Relaxed structures: Cr5FeSe3Te3

Biaxial strain was applied to Cr5FeSe3Te3 in the (0001) plane. Positive strain is tensile. The atoms and the rest of the lattice relaxed, so that the only stress is the imposed one.

Cr5FeSe3Te3 (P3m1), -0.5% biaxial strain in the (0001) plane, spin-polarized, relaxed in PBEsol (VASP):
{"group": "P3m1", "cell": {"a": 3.819, "c": 17.413}, "sites": [["Cr", "1a", 0, 0, 0.1739], ["Cr", "1a", 0, 0, 0.3563], ["Cr", "1a", 0, 0, 0.6463], ["Cr", "1a", 0, 0, 0.8296], ["Cr", "1a", 0, 0, 0.9927], ["Fe", "1a", 0, 0, 0.5014], ["Se", "1b", "1/3", "2/3", 0.5675], ["Se", "1b", "1/3", "2/3", 0.9113], ["Se", "1c", "2/3", "1/3", 0.4348], ["Te", "1b", "1/3", "2/3", 0.2643], ["Te", "1c", "2/3", "1/3", 0.0832], ["Te", "1c", "2/3", "1/3", 0.7389]]}

Cr5FeSe3Te3 (P3m1), -1% biaxial strain in the (0001) plane, spin-polarized, relaxed in PBEsol (VASP):
{"group": "P3m1", "cell": {"a": 3.799, "c": 17.491}, "sites": [["Cr", "1a", 0, 0, 0.1739], ["Cr", "1a", 0, 0, 0.3565], ["Cr", "1a", 0, 0, 0.6462], ["Cr", "1a", 0, 0, 0.8297], ["Cr", "1a", 0, 0, 0.9924], ["Fe", "1a", 0, 0, 0.5014], ["Se", "1b", "1/3", "2/3", 0.5674], ["Se", "1b", "1/3", "2/3", 0.9113], ["Se", "1c", "2/3", "1/3", 0.4348], ["Te", "1b", "1/3", "2/3", 0.2643], ["Te", "1c", "2/3", "1/3", 0.0831], ["Te", "1c", "2/3", "1/3", 0.739]]}

Cr5FeSe3Te3 (P3m1), -1.5% biaxial strain in the (0001) plane, spin-polarized, relaxed in PBEsol (VASP):
{"group": "P3m1", "cell": {"a": 3.78, "c": 17.569}, "sites": [["Cr", "1a", 0, 0, 0.174], ["Cr", "1a", 0, 0, 0.3567], ["Cr", "1a", 0, 0, 0.646], ["Cr", "1a", 0, 0, 0.8299], ["Cr", "1a", 0, 0, 0.9922], ["Fe", "1a", 0, 0, 0.5014], ["Se", "1b", "1/3", "2/3", 0.5674], ["Se", "1b", "1/3", "2/3", 0.9113], ["Se", "1c", "2/3", "1/3", 0.4348], ["Te", "1b", "1/3", "2/3", 0.2643], ["Te", "1c", "2/3", "1/3", 0.083], ["Te", "1c", "2/3", "1/3", 0.7391]]}

Cr5FeSe3Te3 (P3m1), -1.5% biaxial strain in the (0001) plane, other dimensions held, spin-polarized, relaxed in PBEsol (VASP):
{"group": "P3m1", "cell": {"a": 3.78, "c": 17.337}, "sites": [["Cr", "1a", 0, 0, 0.1737], ["Cr", "1a", 0, 0, 0.3559], ["Cr", "1a", 0, 0, 0.6469], ["Cr", "1a", 0, 0, 0.83], ["Cr", "1a", 0, 0, 0.9921], ["Fe", "1a", 0, 0, 0.5016], ["Se", "1b", "1/3", "2/3", 0.568], ["Se", "1b", "1/3", "2/3", 0.9114], ["Se", "1c", "2/3", "1/3", 0.4343], ["Te", "1b", "1/3", "2/3", 0.2638], ["Te", "1c", "2/3", "1/3", 0.0828], ["Te", "1c", "2/3", "1/3", 0.7395]]}
